Relaxed structures: Ni2ZrGe2

In Ni2ZrGe2, one Ge atom in 16 (5-fold site) was replaced by Al, Si or Ga. All runs used one cell of 40 atoms, in which the atoms and the lattice relaxed.

Ni2ZrGe2 (P4/nmm), relaxed in PBEsol:
{"group": "P4/nmm", "origin": 2, "cell": {"a": 3.82, "c": 9.863}, "sites": [["Ge", "2b", 0.25, 0.75, 0.5], ["Ge", "2c", 0.25, 0.25, 0.8649], ["Ni", "2a", 0.25, 0.75, 0], ["Ni", "2c", 0.25, 0.25, 0.6367], ["Zr", "2c", 0.25, 0.25, 0.2411]]}

Ni2ZrGe2 (P4/nmm), relaxed in HSE06:
{"group": "P4/nmm", "origin": 2, "cell": {"a": 3.842, "c": 9.82}, "sites": [["Ge", "2b", 0.25, 0.75, 0.5], ["Ge", "2c", 0.25, 0.25, 0.8658], ["Ni", "2a", 0.25, 0.75, 0], ["Ni", "2c", 0.25, 0.25, 0.635], ["Zr", "2c", 0.25, 0.25, 0.2404]]}

Al substituting for Ge (5-fold site) in Ni2ZrGe2 (P4/nmm), 1 in 16, relaxed in r2SCAN:
{"group": "I4mm", "cell": {"a": 7.702, "c": 19.701}, "sites": [["Al", "2a", 0, 0, 0.4346], ["Ge", "2a", 0, 0, 0.9327], ["Ge", "4b", 0, 0.5, 0.4318], ["Ge", "8c", 0.2497, 0.2497, 0.0675], ["Ge", "8d", 0, 0.2496, 0.2502], ["Ge", "8d", 0, 0.2498, 0.7497], ["Ni", "2a", 0, 0, 0.3184], ["Ni", "2a", 0, 0, 0.8176], ["Ni", "4b", 0, 0.5, 0.3171], ["Ni", "8c", 0.2498, 0.2498, 0.1825], ["Ni", "8d", 0, 0.2503, 0.0001], ["Ni", "8d", 0, 0.2529, 0.5005], ["Zr", "2a", 0, 0, 0.1208], ["Zr", "2a", 0, 0, 0.6177], ["Zr", "4b", 0, 0.5, 0.1206], ["Zr", "8c", 0.2485, 0.2485, 0.8792]]}

Al substituting for Ge (5-fold site) in Ni2ZrGe2 (P4/nmm), 1 in 16, relaxed in PBEsol:
{"group": "I4mm", "cell": {"a": 7.67, "c": 19.602}, "sites": [["Al", "2a", 0, 0, 0.4346], ["Ge", "2a", 0, 0, 0.9327], ["Ge", "4b", 0, 0.5, 0.432], ["Ge", "8c", 0.2498, 0.2498, 0.0674], ["Ge", "8d", 0, 0.2495, 0.2503], ["Ge", "8d", 0, 0.25, 0.7497], ["Ni", "2a", 0, 0, 0.3188], ["Ni", "2a", 0, 0, 0.8178], ["Ni", "4b", 0, 0.5, 0.3174], ["Ni", "8c", 0.2497, 0.2497, 0.1822], ["Ni", "8d", 0, 0.2501, 0], ["Ni", "8d", 0, 0.253, 0.5005], ["Zr", "2a", 0, 0, 0.1217], ["Zr", "2a", 0, 0, 0.6194], ["Zr", "4b", 0, 0.5, 0.1214], ["Zr", "8c", 0.248, 0.248, 0.8782]]}

Al substituting for Ge (5-fold site) in Ni2ZrGe2 (P4/nmm), 1 in 16, relaxed in HSE06 (doubtful: it relaxed to a cell whose proportions differ from the given one's by over 8%):
{"group": "I4mm", "cell": {"a": 7.908, "c": 18.605}, "sites": [["Al", "2a", 0, 0, 0.4357], ["Ge", "2a", 0, 0, 0.9349], ["Ge", "4b", 0, 0.5, 0.4329], ["Ge", "8c", 0.2499, 0.2499, 0.0658], ["Ge", "8d", 0, 0.2485, 0.2507], ["Ge", "8d", 0, 0.2497, 0.7494], ["Ni", "2a", 0, 0, 0.314], ["Ni", "2a", 0, 0, 0.8126], ["Ni", "4b", 0, 0.5, 0.3114], ["Ni", "8c", 0.2493, 0.2493, 0.1876], ["Ni", "8d", 0, 0.2515, 0.5003], ["Ni", "8d", 0, 0.2523, 0], ["Zr", "2a", 0, 0, 0.1235], ["Zr", "2a", 0, 0, 0.6228], ["Zr", "4b", 0, 0.5, 0.1239], ["Zr", "8c", 0.2471, 0.2471, 0.8761]]}

Si substituting for Ge (5-fold site) in Ni2ZrGe2 (P4/nmm), 1 in 16, relaxed in r2SCAN:
{"group": "I4mm", "cell": {"a": 7.658, "c": 19.815}, "sites": [["Ge", "2a", 0, 0, 0.9321], ["Ge", "4b", 0, 0.5, 0.4324], ["Ge", "8c", 0.2494, 0.2494, 0.5674], ["Ge", "8d", 0, 0.2485, 0.2507], ["Ge", "8d", 0, 0.2502, 0.7498], ["Ni", "2a", 0, 0, 0.3218], ["Ni", "2a", 0, 0, 0.8179], ["Ni", "4b", 0, 0.5, 0.3181], ["Ni", "8c", 0.2492, 0.2492, 0.1818], ["Ni", "8d", 0, 0.2455, 0.4983], ["Ni", "8d", 0, 0.2506, 0.0001], ["Si", "2a", 0, 0, 0.4336], ["Zr", "2a", 0, 0, 0.1188], ["Zr", "2a", 0, 0, 0.6192], ["Zr", "4b", 0, 0.5, 0.1197], ["Zr", "8c", 0.2475, 0.2475, 0.3811]]}

Si substituting for Ge (5-fold site) in Ni2ZrGe2 (P4/nmm), 1 in 16, relaxed in PBEsol:
{"group": "I4mm", "cell": {"a": 7.631, "c": 19.693}, "sites": [["Ge", "2a", 0, 0, 0.9323], ["Ge", "4b", 0, 0.5, 0.4325], ["Ge", "8c", 0.2493, 0.2493, 0.5673], ["Ge", "8d", 0, 0.2485, 0.2507], ["Ge", "8d", 0, 0.2502, 0.7497], ["Ni", "2a", 0, 0, 0.322], ["Ni", "2a", 0, 0, 0.8181], ["Ni", "4b", 0, 0.5, 0.3183], ["Ni", "8c", 0.2492, 0.2492, 0.1816], ["Ni", "8d", 0, 0.2457, 0.4983], ["Ni", "8d", 0, 0.2505, 0.0001], ["Si", "2a", 0, 0, 0.4336], ["Zr", "2a", 0, 0, 0.1198], ["Zr", "2a", 0, 0, 0.6203], ["Zr", "4b", 0, 0.5, 0.1206], ["Zr", "8c", 0.2479, 0.2479, 0.3801]]}

Si substituting for Ge (5-fold site) in Ni2ZrGe2 (P4/nmm), 1 in 16, relaxed in HSE06:
{"group": "I4mm", "cell": {"a": 7.673, "c": 19.607}, "sites": [["Ge", "2a", 0, 0, 0.9332], ["Ge", "4b", 0, 0.5, 0.4329], ["Ge", "8c", 0.2493, 0.2493, 0.5668], ["Ge", "8d", 0, 0.2483, 0.2506], ["Ge", "8d", 0, 0.25, 0.7499], ["Ni", "2a", 0, 0, 0.3213], ["Ni", "2a", 0, 0, 0.8175], ["Ni", "4b", 0, 0.5, 0.3173], ["Ni", "8c", 0.2494, 0.2494, 0.1824], ["Ni", "8d", 0, 0.2449, 0.4981], ["Ni", "8d", 0, 0.2513, 0.0002], ["Si", "2a", 0, 0, 0.4339], ["Zr", "2a", 0, 0, 0.1193], ["Zr", "2a", 0, 0, 0.6199], ["Zr", "4b", 0, 0.5, 0.1203], ["Zr", "8c", 0.248, 0.248, 0.3804]]}

Ga substituting for Ge (5-fold site) in Ni2ZrGe2 (P4/nmm), 1 in 16, relaxed in r2SCAN:
{"group": "I4mm", "cell": {"a": 7.682, "c": 19.8}, "sites": [["Ga", "2a", 0, 0, 0.4324], ["Ge", "2a", 0, 0, 0.9326], ["Ge", "4b", 0, 0.5, 0.4322], ["Ge", "8c", 0.2498, 0.2498, 0.0677], ["Ge", "8d", 0, 0.2499, 0.7501], ["Ge", "8d", 0, 0.2506, 0.2499], ["Ni", "2a", 0, 0, 0.3168], ["Ni", "2a", 0, 0, 0.8182], ["Ni", "4b", 0, 0.5, 0.3179], ["Ni", "8c", 0.2497, 0.2497, 0.6822], ["Ni", "8d", 0, 0.2501, 0.0001], ["Ni", "8d", 0, 0.252, 0.5006], ["Zr", "2a", 0, 0, 0.1206], ["Zr", "2a", 0, 0, 0.6181], ["Zr", "4b", 0, 0.5, 0.1198], ["Zr", "8c", 0.2488, 0.2488, 0.88]]}

Ga substituting for Ge (5-fold site) in Ni2ZrGe2 (P4/nmm), 1 in 16, relaxed in PBEsol:
{"group": "I4mm", "cell": {"a": 7.651, "c": 19.694}, "sites": [["Ga", "2a", 0, 0, 0.4325], ["Ge", "2a", 0, 0, 0.9326], ["Ge", "4b", 0, 0.5, 0.4324], ["Ge", "8c", 0.2499, 0.2499, 0.0676], ["Ge", "8d", 0, 0.25, 0.75], ["Ge", "8d", 0, 0.2505, 0.2499], ["Ni", "2a", 0, 0, 0.3172], ["Ni", "2a", 0, 0, 0.8183], ["Ni", "4b", 0, 0.5, 0.3182], ["Ni", "8c", 0.2498, 0.2498, 0.6819], ["Ni", "8d", 0, 0.25, 0.0001], ["Ni", "8d", 0, 0.2519, 0.5006], ["Zr", "2a", 0, 0, 0.1214], ["Zr", "2a", 0, 0, 0.6195], ["Zr", "4b", 0, 0.5, 0.1206], ["Zr", "8c", 0.2488, 0.2488, 0.8789]]}

Ga substituting for Ge (5-fold site) in Ni2ZrGe2 (P4/nmm), 1 in 16, relaxed in HSE06 (doubtful: it relaxed to a cell whose proportions differ from the given one's by over 8%):
{"group": "I4mm", "cell": {"a": 7.908, "c": 18.617}, "sites": [["Ga", "2a", 0, 0, 0.4344], ["Ge", "2a", 0, 0, 0.9344], ["Ge", "4b", 0, 0.5, 0.4335], ["Ge", "8c", 0.2498, 0.2498, 0.0659], ["Ge", "8d", 0, 0.2496, 0.2504], ["Ge", "8d", 0, 0.25, 0.7497], ["Ni", "2a", 0, 0, 0.312], ["Ni", "2a", 0, 0, 0.8125], ["Ni", "4b", 0, 0.5, 0.3121], ["Ni", "8c", 0.2495, 0.2495, 0.1875], ["Ni", "8d", 0, 0.251, 0.9999], ["Ni", "8d", 0, 0.2525, 0.5009], ["Zr", "2a", 0, 0, 0.1235], ["Zr", "2a", 0, 0, 0.623], ["Zr", "4b", 0, 0.5, 0.1233], ["Zr", "8c", 0.2479, 0.2479, 0.8764]]}
